Relaxed structures: TiGe

Films of TiGe with (0001) faces were cut to different thicknesses. Each has the bulk's composition, and bare surfaces. The in-plane lattice was held at the bulk's, and all atoms relaxed.

The (0001) surface of TiGe (P63/mmc), 7.6 Å film, relaxed in PBE:
6
Lattice="4.4493 0 0 -2.2247 3.8532 0 0 0 18.0652" pbc="T T F"
Ge 0 2.569 6.42
Ti 2.225 1.284 6.568
Ge 2.225 1.284 9.033
Ti 0 2.569 9.033
Ti 2.225 1.284 11.497
Ge 0 2.569 11.645

The (0001) surface of TiGe (P63/mmc), 10.1 Å film, relaxed in PBE:
8
Lattice="4.4493 0 0 -2.2247 3.8532 0 0 0 20.5978" pbc="T T F"
Ge 0 2.569 6.384
Ti 2.225 1.284 6.599
Ti 0 2.569 8.968
Ge 2.225 1.284 9.088
Ge 0 2.569 11.51
Ti 2.225 1.284 11.63
Ti 0 2.569 13.998
Ge 2.225 1.284 14.214

The (0001) surface of TiGe (P63/mmc), 12.7 Å film, relaxed in PBE:
10
Lattice="4.4493 0 0 -2.2247 3.8532 0 0 0 23.1304" pbc="T T F"
Ge 0 2.569 6.398
Ti 2.225 1.284 6.575
Ti 0 2.569 8.998
Ge 2.225 1.284 9.051
Ti 2.225 1.284 11.565
Ge 0 2.569 11.565
Ge 2.225 1.284 14.079
Ti 0 2.569 14.132
Ti 2.225 1.284 16.556
Ge 0 2.569 16.732

The (0001) surface of TiGe (P63/mmc), 15.2 Å film, relaxed in PBE:
12
Lattice="4.4493 0 0 -2.2247 3.8532 0 0 0 25.663" pbc="T T F"
Ge 0 2.569 6.384
Ti 2.225 1.284 6.589
Ti 0 2.569 8.976
Ge 2.225 1.284 9.071
Ge 0 2.569 11.533
Ti 2.225 1.284 11.592
Ge 2.225 1.284 14.13
Ti 0 2.569 14.071
Ge 0 2.569 16.592
Ti 2.225 1.284 16.687
Ti 0 2.569 19.074
Ge 2.225 1.284 19.279
